Relaxed structures: Mo3Sn

In Mo3Sn, one Sn atom in 8 was replaced by Na, Ta or Ir. All runs used one cell of 32 atoms, in which the atoms and the lattice relaxed.

Na substituting for Sn in Mo3Sn (Pm-3n), 1 in 8, relaxed in r2SCAN:
{"group": "Im-3", "cell": {"a": 10.17}, "sites": [["Mo", "24g", 0, 0.1236, 0.248], ["Mo", "24g", 0, 0.3748, 0.2493], ["Na", "2a", 0, 0, 0], ["Sn", "6b", 0, 0, 0.5], ["Sn", "8c", 0.25, 0.25, 0.25]]}

Na substituting for Sn in Mo3Sn (Pm-3n), 1 in 8, relaxed in PBEsol:
{"group": "Im-3", "cell": {"a": 10.11}, "sites": [["Mo", "24g", 0, 0.1238, 0.2481], ["Mo", "24g", 0, 0.3746, 0.2492], ["Na", "2a", 0, 0, 0], ["Sn", "6b", 0, 0, 0.5], ["Sn", "8c", 0.25, 0.25, 0.25]]}

Na substituting for Sn in Mo3Sn (Pm-3n), 1 in 8, relaxed in r2SCAN+SOC:
{"group": "Im-3", "cell": {"a": 10.17}, "sites": [["Mo", "24g", 0, 0.1236, 0.2481], ["Mo", "24g", 0, 0.3747, 0.2493], ["Na", "2a", 0, 0, 0], ["Sn", "6b", 0, 0, 0.5], ["Sn", "8c", 0.25, 0.25, 0.25]]}

Na substituting for Sn in Mo3Sn (Pm-3n), 1 in 8, relaxed in HSE06:
{"group": "Im-3", "cell": {"a": 10.114}, "sites": [["Mo", "24g", 0, 0.1234, 0.2478], ["Mo", "24g", 0, 0.3749, 0.2493], ["Na", "2a", 0, 0, 0], ["Sn", "6b", 0, 0, 0.5], ["Sn", "8c", 0.25, 0.25, 0.25]]}

Na substituting for Sn in Mo3Sn (Pm-3n), 1 in 8, relaxed in HISS:
{"group": "Im-3", "cell": {"a": 10.077}, "sites": [["Mo", "24g", 0, 0.1234, 0.2479], ["Mo", "24g", 0, 0.3749, 0.2493], ["Na", "2a", 0, 0, 0], ["Sn", "6b", 0, 0, 0.5], ["Sn", "8c", 0.25, 0.25, 0.25]]}

Ta substituting for Sn in Mo3Sn (Pm-3n), 1 in 8, relaxed in r2SCAN:
{"group": "Im-3", "cell": {"a": 10.19}, "sites": [["Mo", "24g", 0, 0.1234, 0.2486], ["Mo", "24g", 0, 0.3746, 0.2477], ["Sn", "6b", 0, 0, 0.5], ["Sn", "8c", 0.25, 0.25, 0.25], ["Ta", "2a", 0, 0, 0]]}

Ta substituting for Sn in Mo3Sn (Pm-3n), 1 in 8, relaxed in PBEsol:
{"group": "Im-3", "cell": {"a": 10.128}, "sites": [["Mo", "24g", 0, 0.1236, 0.2484], ["Mo", "24g", 0, 0.3747, 0.2477], ["Sn", "6b", 0, 0, 0.5], ["Sn", "8c", 0.25, 0.25, 0.25], ["Ta", "2a", 0, 0, 0]]}

Ta substituting for Sn in Mo3Sn (Pm-3n), 1 in 8, relaxed in r2SCAN+SOC:
{"group": "Im-3", "cell": {"a": 10.19}, "sites": [["Mo", "24g", 0, 0.1235, 0.2486], ["Mo", "24g", 0, 0.3745, 0.2477], ["Sn", "6b", 0, 0, 0.5], ["Sn", "8c", 0.25, 0.25, 0.25], ["Ta", "2a", 0, 0, 0]]}

Ta substituting for Sn in Mo3Sn (Pm-3n), 1 in 8, relaxed in HSE06:
{"group": "Im-3", "cell": {"a": 10.138}, "sites": [["Mo", "24g", 0, 0.1234, 0.2491], ["Mo", "24g", 0, 0.3744, 0.2476], ["Sn", "6b", 0, 0, 0.5], ["Sn", "8c", 0.25, 0.25, 0.25], ["Ta", "2a", 0, 0, 0]]}

Ta substituting for Sn in Mo3Sn (Pm-3n), 1 in 8, relaxed in HISS:
{"group": "Im-3", "cell": {"a": 10.103}, "sites": [["Mo", "24g", 0, 0.1235, 0.2495], ["Mo", "24g", 0, 0.3742, 0.2476], ["Sn", "6b", 0, 0, 0.5], ["Sn", "8c", 0.25, 0.25, 0.25], ["Ta", "2a", 0, 0, 0]]}

Ir substituting for Sn in Mo3Sn (Pm-3n), 1 in 8, relaxed in r2SCAN:
{"group": "Im-3", "cell": {"a": 10.158}, "sites": [["Ir", "2a", 0, 0, 0], ["Mo", "24g", 0, 0.1246, 0.2442], ["Mo", "24g", 0, 0.3747, 0.2489], ["Sn", "6b", 0, 0, 0.5], ["Sn", "8c", 0.25, 0.25, 0.25]]}

Ir substituting for Sn in Mo3Sn (Pm-3n), 1 in 8, relaxed in PBEsol:
{"group": "Im-3", "cell": {"a": 10.099}, "sites": [["Ir", "2a", 0, 0, 0], ["Mo", "24g", 0, 0.1247, 0.244], ["Mo", "24g", 0, 0.3748, 0.2488], ["Sn", "6b", 0, 0, 0.5], ["Sn", "8c", 0.25, 0.25, 0.25]]}

Ir substituting for Sn in Mo3Sn (Pm-3n), 1 in 8, relaxed in r2SCAN+SOC:
{"group": "Im-3", "cell": {"a": 10.158}, "sites": [["Ir", "2a", 0, 0, 0], ["Mo", "24g", 0, 0.1246, 0.2443], ["Mo", "24g", 0, 0.3747, 0.2489], ["Sn", "6b", 0, 0, 0.5], ["Sn", "8c", 0.25, 0.25, 0.25]]}

Ir substituting for Sn in Mo3Sn (Pm-3n), 1 in 8, relaxed in HSE06:
{"group": "Im-3", "cell": {"a": 10.103}, "sites": [["Ir", "2a", 0, 0, 0], ["Mo", "24g", 0, 0.1249, 0.2442], ["Mo", "24g", 0, 0.3746, 0.249], ["Sn", "6b", 0, 0, 0.5], ["Sn", "8c", 0.25, 0.25, 0.25]]}

Ir substituting for Sn in Mo3Sn (Pm-3n), 1 in 8, relaxed in HISS:
{"group": "Im-3", "cell": {"a": 10.066}, "sites": [["Ir", "2a", 0, 0, 0], ["Mo", "24g", 0, 0.1252, 0.2447], ["Mo", "24g", 0, 0.3743, 0.2492], ["Sn", "6b", 0, 0, 0.5], ["Sn", "8c", 0.25, 0.25, 0.25]]}
